Relaxed structures: Ba2Pd4CuSn3

In Ba2Pd4CuSn3, one Ba atom in 8 was replaced by Sr or Cs. All runs used one cell of 40 atoms, in which the atoms and the lattice relaxed.

Ba2Pd4CuSn3 (P-4m2), relaxed in r2SCAN:
{"group": "P-4m2", "cell": {"a": 4.66, "c": 10.824}, "sites": [["Ba", "2g", 0, 0.5, 0.2567], ["Cu", "1c", 0.5, 0.5, 0.5], ["Pd", "1a", 0, 0, 0], ["Pd", "1b", 0.5, 0.5, 0], ["Pd", "2g", 0, 0.5, 0.6226], ["Sn", "1d", 0, 0, 0.5], ["Sn", "2g", 0, 0.5, 0.8774]]}

Ba2Pd4CuSn3 (P-4m2), relaxed in PBEsol:
{"group": "P-4m2", "cell": {"a": 4.597, "c": 10.762}, "sites": [["Ba", "2g", 0, 0.5, 0.2572], ["Cu", "1c", 0.5, 0.5, 0.5], ["Pd", "1a", 0, 0, 0], ["Pd", "1b", 0.5, 0.5, 0], ["Pd", "2g", 0, 0.5, 0.6238], ["Sn", "1d", 0, 0, 0.5], ["Sn", "2g", 0, 0.5, 0.8755]]}

Ba2Pd4CuSn3 (P-4m2), relaxed in HISS:
{"group": "P-4m2", "cell": {"a": 4.753, "c": 10.465}, "sites": [["Ba", "2g", 0, 0.5, 0.2546], ["Cu", "1c", 0.5, 0.5, 0.5], ["Pd", "1a", 0, 0, 0], ["Pd", "1b", 0.5, 0.5, 0], ["Pd", "2g", 0, 0.5, 0.6248], ["Sn", "1d", 0, 0, 0.5], ["Sn", "2g", 0, 0.5, 0.8852]]}

Ba2Pd4CuSn3 (P-4m2), relaxed in HSE06:
{"group": "P-4m2", "cell": {"a": 4.752, "c": 10.5}, "sites": [["Ba", "2g", 0, 0.5, 0.2545], ["Cu", "1c", 0.5, 0.5, 0.5], ["Pd", "1a", 0, 0, 0], ["Pd", "1b", 0.5, 0.5, 0], ["Pd", "2g", 0, 0.5, 0.6237], ["Sn", "1d", 0, 0, 0.5], ["Sn", "2g", 0, 0.5, 0.8834]]}

Sr substituting for Ba in Ba2Pd4CuSn3 (P-4m2), 1 in 8, relaxed in r2SCAN:
40
Lattice="0 9.2793 0 -9.2952 0 0 4.6476 4.6397 10.8214" pbc="T T T"
Pd -4.648 0.014 0.017
Pd -6.97 2.32 0.01
Pd -2.325 2.32 0.01
Pd -4.648 4.626 0.017
Pd 0 4.639 0.014
Pd -6.982 6.959 0.021
Pd -2.313 6.959 0.021
Pd 0 9.28 0.014
Sn -6.986 4.624 1.346
Sn -2.309 4.624 1.346
Sn -6.986 9.295 1.346
Sn -2.309 9.295 1.346
Sr 0 2.32 2.741
Ba -4.648 2.32 2.789
Ba -4.648 6.959 2.758
Ba 0 6.959 2.804
Pd -6.981 4.613 4.072
Pd -2.314 4.613 4.072
Pd -6.981 9.306 4.072
Pd -2.314 9.306 4.072
Cu -2.275 2.32 5.394
Cu 2.275 2.32 5.394
Sn 0 4.58 5.388
Sn -4.648 4.658 5.402
Cu -6.942 6.959 5.39
Cu -2.353 6.959 5.39
Sn -4.648 9.261 5.402
Sn 0 9.339 5.388
Pd 0 6.959 6.675
Pd -4.648 11.599 6.711
Pd -4.648 6.959 6.762
Pd 0 11.599 6.799
Ba -2.32 4.642 8.04
Ba 2.32 4.642 8.04
Ba -2.32 9.277 8.04
Ba 2.32 9.277 8.04
Sn -4.648 6.959 9.509
Sn 0 6.959 9.478
Sn -4.648 11.599 9.49
Sn 0 11.599 9.527

Sr substituting for Ba in Ba2Pd4CuSn3 (P-4m2), 1 in 8, relaxed in PBEsol:
40
Lattice="0 9.1598 0 -9.1723 0 0 4.5861 4.5799 10.7599" pbc="T T T"
Pd -4.586 0.016 0.014
Pd -6.878 2.29 0.006
Pd -2.295 2.29 0.006
Pd -4.586 4.564 0.014
Pd 0 4.578 0.012
Pd -6.89 6.87 0.019
Pd -2.282 6.87 0.019
Pd 0 9.162 0.012
Sn -6.891 4.567 1.356
Sn -2.282 4.567 1.356
Sn -6.891 9.173 1.356
Sn -2.282 9.173 1.356
Sr 0 2.29 2.738
Ba -4.586 2.29 2.776
Ba -4.586 6.87 2.75
Ba 0 6.87 2.79
Pd -6.889 4.555 4.039
Pd -2.283 4.555 4.039
Pd -6.889 9.185 4.039
Pd -2.283 9.185 4.039
Cu -2.257 2.29 5.371
Cu 2.257 2.29 5.371
Sn 0 4.533 5.364
Sn -4.586 4.595 5.371
Cu -6.859 6.87 5.36
Cu -2.314 6.87 5.36
Sn -4.586 9.145 5.371
Sn 0 9.207 5.364
Pd -4.586 6.87 6.73
Pd 0 6.87 6.663
Pd -4.586 11.45 6.691
Pd 0 11.45 6.764
Ba -2.29 4.58 7.989
Ba 2.29 4.58 7.989
Ba -2.29 9.159 7.989
Ba 2.29 9.159 7.989
Sn -4.586 6.87 9.43
Sn 0 6.87 9.399
Sn -4.586 11.45 9.415
Sn 0 11.45 9.452

Sr substituting for Ba in Ba2Pd4CuSn3 (P-4m2), 1 in 8, relaxed in HISS:
40
Lattice="0 9.4914 0 -9.4934 0 0 4.7467 4.7457 10.4272" pbc="T T T"
Pd -4.747 0.001 0.004
Pd -7.133 2.373 0.031
Pd -2.36 2.373 0.031
Pd -4.747 4.745 0.004
Pd 0 4.741 0.023
Pd -7.124 7.119 0.01
Pd -2.369 7.119 0.01
Pd 0 9.497 0.023
Sn -7.123 4.742 1.215
Sn -2.37 4.742 1.215
Sn -7.123 9.495 1.215
Sn -2.37 9.495 1.215
Sr 0 2.373 2.63
Ba -4.747 7.119 2.644
Ba -4.747 2.373 2.662
Ba 0 7.119 2.666
Pd -7.131 4.725 3.908
Pd -2.362 4.725 3.908
Pd -7.131 9.513 3.908
Pd -2.362 9.513 3.908
Cu -2.346 2.373 5.195
Cu 2.346 2.373 5.195
Sn 0 4.709 5.19
Sn -4.747 4.756 5.208
Cu -7.104 7.119 5.192
Cu -2.389 7.119 5.192
Sn -4.747 9.481 5.208
Sn 0 9.528 5.19
Pd -4.747 7.119 6.528
Pd 0 7.119 6.478
Pd -4.747 11.864 6.495
Pd 0 11.864 6.514
Ba -2.369 4.755 7.773
Ba 2.369 4.755 7.773
Ba -2.369 9.482 7.773
Ba 2.369 9.482 7.773
Sn 0 7.119 9.237
Sn -4.747 11.864 9.228
Sn 0 11.864 9.217
Sn -4.747 7.119 9.251

Sr substituting for Ba in Ba2Pd4CuSn3 (P-4m2), 1 in 8, relaxed in HSE06:
40
Lattice="0 9.4834 0 -9.4889 0 0 4.7444 4.7417 10.4699" pbc="T T T"
Pd -7.131 2.371 0.027
Pd -2.358 2.371 0.027
Pd -4.744 4.744 0.004
Pd 0 4.737 0.022
Pd -7.119 7.113 0.01
Pd -2.37 7.113 0.01
Pd -4.744 9.481 0.004
Pd 0 9.488 0.022
Sn -7.121 4.736 1.239
Sn -2.368 4.736 1.239
Sn -7.121 9.489 1.239
Sn -2.368 9.489 1.239
Sr 0 2.371 2.642
Ba -4.744 2.371 2.669
Ba -4.744 7.113 2.655
Ba 0 7.113 2.675
Pd -7.128 4.721 3.936
Pd -2.361 4.721 3.936
Pd -7.128 9.505 3.936
Pd -2.361 9.505 3.936
Cu -2.348 2.371 5.215
Cu 2.348 2.371 5.215
Sn -4.744 4.75 5.228
Sn 0 4.71 5.213
Cu -7.106 7.113 5.216
Cu -2.383 7.113 5.216
Sn -4.744 9.475 5.228
Sn 0 9.515 5.213
Pd -4.744 7.113 6.539
Pd 0 7.113 6.5
Pd -4.744 11.854 6.513
Pd 0 11.854 6.528
Ba -2.368 4.749 7.805
Ba 2.368 4.749 7.805
Ba -2.368 9.476 7.805
Ba 2.368 9.476 7.805
Sn -4.744 11.854 9.249
Sn 0 11.854 9.236
Sn -4.744 7.113 9.265
Sn 0 7.113 9.256

Cs substituting for Ba in Ba2Pd4CuSn3 (P-4m2), 1 in 8, relaxed in r2SCAN:
40
Lattice="0 9.3464 0 -9.3282 0 0 4.6641 4.6732 10.8545" pbc="T T T"
Sn -6.981 4.692 1.306
Sn -2.347 4.692 1.306
Sn -6.981 9.328 1.306
Sn -2.347 9.328 1.306
Ba -4.664 2.337 2.786
Cs 0 2.337 2.788
Ba -4.664 7.01 2.801
Ba 0 7.01 2.774
Pd -6.981 4.707 4.109
Pd -2.348 4.707 4.109
Pd -6.981 9.312 4.109
Pd -2.348 9.312 4.109
Sn -4.664 4.667 5.438
Sn 0 4.701 5.443
Cu -2.304 7.01 5.439
Cu 2.304 7.01 5.439
Sn 0 9.319 5.443
Sn -4.664 9.353 5.438
Cu -6.98 11.683 5.457
Cu -2.348 11.683 5.457
Pd -4.664 7.01 6.751
Pd 0 7.01 6.812
Pd -4.664 11.683 6.763
Pd 0 11.683 6.756
Ba -2.331 4.67 8.07
Ba 2.331 4.67 8.07
Ba -2.331 9.349 8.07
Ba 2.331 9.349 8.07
Sn -4.664 7.01 9.512
Sn 0 7.01 9.539
Sn -4.664 11.683 9.509
Sn 0 11.683 9.535
Pd -4.664 4.665 10.832
Pd 0 4.677 10.841
Pd -2.333 7.01 10.839
Pd 2.333 7.01 10.839
Pd 0 9.342 10.841
Pd -4.664 9.355 10.832
Pd -2.344 11.683 10.834
Pd 2.344 11.683 10.834

Cs substituting for Ba in Ba2Pd4CuSn3 (P-4m2), 1 in 8, relaxed in PBEsol:
40
Lattice="0 9.2009 0 -9.1904 0 0 4.5952 4.6004 10.8135" pbc="T T T"
Sn -6.882 4.614 1.332
Sn -2.309 4.614 1.332
Sn -6.882 9.187 1.332
Sn -2.309 9.187 1.332
Ba -4.595 2.3 2.79
Cs 0 2.3 2.776
Ba -4.595 6.901 2.789
Ba 0 6.901 2.783
Pd -6.877 4.63 4.075
Pd -2.313 4.63 4.075
Pd -6.877 9.171 4.075
Pd -2.313 9.171 4.075
Sn -4.595 4.604 5.418
Sn 0 4.608 5.416
Cu -2.288 6.901 5.422
Cu 2.288 6.901 5.422
Sn -4.595 9.198 5.418
Sn 0 9.194 5.416
Cu -2.3 11.501 5.431
Cu 2.3 11.501 5.431
Pd -4.595 11.501 6.739
Pd -4.595 6.901 6.755
Pd 0 6.901 6.77
Pd 0 11.501 6.764
Ba -2.296 4.599 8.032
Ba 2.296 4.599 8.032
Ba -2.296 9.203 8.032
Ba 2.296 9.203 8.032
Sn -4.595 11.501 9.439
Sn -4.595 6.901 9.466
Sn 0 6.901 9.464
Sn 0 11.501 9.483
Pd 0 4.609 10.803
Pd -2.288 6.901 10.797
Pd 2.288 6.901 10.797
Pd -4.595 9.218 10.793
Pd 0 9.193 10.803
Pd -2.314 11.501 10.796
Pd 2.314 11.501 10.796
Pd -4.595 13.784 10.793

Cs substituting for Ba in Ba2Pd4CuSn3 (P-4m2), 1 in 8, relaxed in HISS:
40
Lattice="0 9.53 0 -9.515 0 0 4.7575 4.765 10.4966" pbc="T T T"
Sn -7.124 4.781 1.187
Sn -2.391 4.781 1.187
Sn -7.124 9.514 1.187
Sn -2.391 9.514 1.187
Ba -4.757 2.383 2.668
Cs 0 2.383 2.662
Ba -4.757 7.148 2.689
Ba 0 7.148 2.661
Pd -7.121 4.803 3.953
Pd -2.394 4.803 3.953
Pd -7.121 9.492 3.953
Pd -2.394 9.492 3.953
Sn -4.757 4.753 5.261
Sn 0 4.786 5.263
Cu -2.347 7.148 5.266
Cu 2.347 7.148 5.266
Sn -4.757 9.542 5.261
Sn 0 9.509 5.263
Cu -2.389 11.913 5.269
Cu 2.389 11.913 5.269
Pd -4.757 7.148 6.527
Pd 0 7.148 6.604
Pd -4.757 11.913 6.555
Pd 0 11.913 6.576
Ba -2.371 4.753 7.828
Ba 2.371 4.753 7.828
Ba -2.371 9.542 7.828
Ba 2.371 9.542 7.828
Sn -4.757 7.148 9.244
Sn 0 7.148 9.301
Sn -4.757 11.913 9.274
Sn 0 11.913 9.331
Pd -4.757 4.769 10.474
Pd 0 4.785 10.492
Pd -2.39 7.148 10.473
Pd 2.39 7.148 10.473
Pd -4.757 9.526 10.474
Pd 0 9.51 10.492
Pd -2.405 11.913 10.48
Pd 2.405 11.913 10.48

Cs substituting for Ba in Ba2Pd4CuSn3 (P-4m2), 1 in 8, relaxed in HSE06:
40
Lattice="0 9.5254 0 -9.511 0 0 4.7555 4.7627 10.5363" pbc="T T T"
Sn -7.12 4.779 1.21
Sn -2.391 4.779 1.21
Sn -7.12 9.509 1.21
Sn -2.391 9.509 1.21
Ba -4.756 2.381 2.679
Cs 0 2.381 2.669
Ba -4.756 7.144 2.702
Ba 0 7.144 2.674
Pd -7.118 4.8 3.975
Pd -2.393 4.8 3.975
Pd -7.118 9.488 3.975
Pd -2.393 9.488 3.975
Sn -4.756 4.752 5.28
Sn 0 4.777 5.282
Cu -2.35 7.144 5.285
Cu 2.35 7.144 5.285
Sn -4.756 9.536 5.28
Sn 0 9.511 5.282
Cu -2.384 11.907 5.292
Cu 2.384 11.907 5.292
Pd -4.756 7.144 6.545
Pd 0 7.144 6.612
Pd -4.756 11.907 6.572
Pd 0 11.907 6.599
Ba -2.37 4.75 7.857
Ba 2.37 4.75 7.857
Ba -2.37 9.538 7.857
Ba 2.37 9.538 7.857
Sn -4.756 7.144 9.264
Sn 0 7.144 9.311
Sn -4.756 11.907 9.293
Sn 0 11.907 9.353
Pd -4.756 4.768 10.514
Pd 0 4.787 10.531
Pd -2.386 7.144 10.511
Pd 2.386 7.144 10.511
Pd -4.756 9.52 10.514
Pd 0 9.501 10.531
Pd -2.405 11.907 10.522
Pd 2.405 11.907 10.522
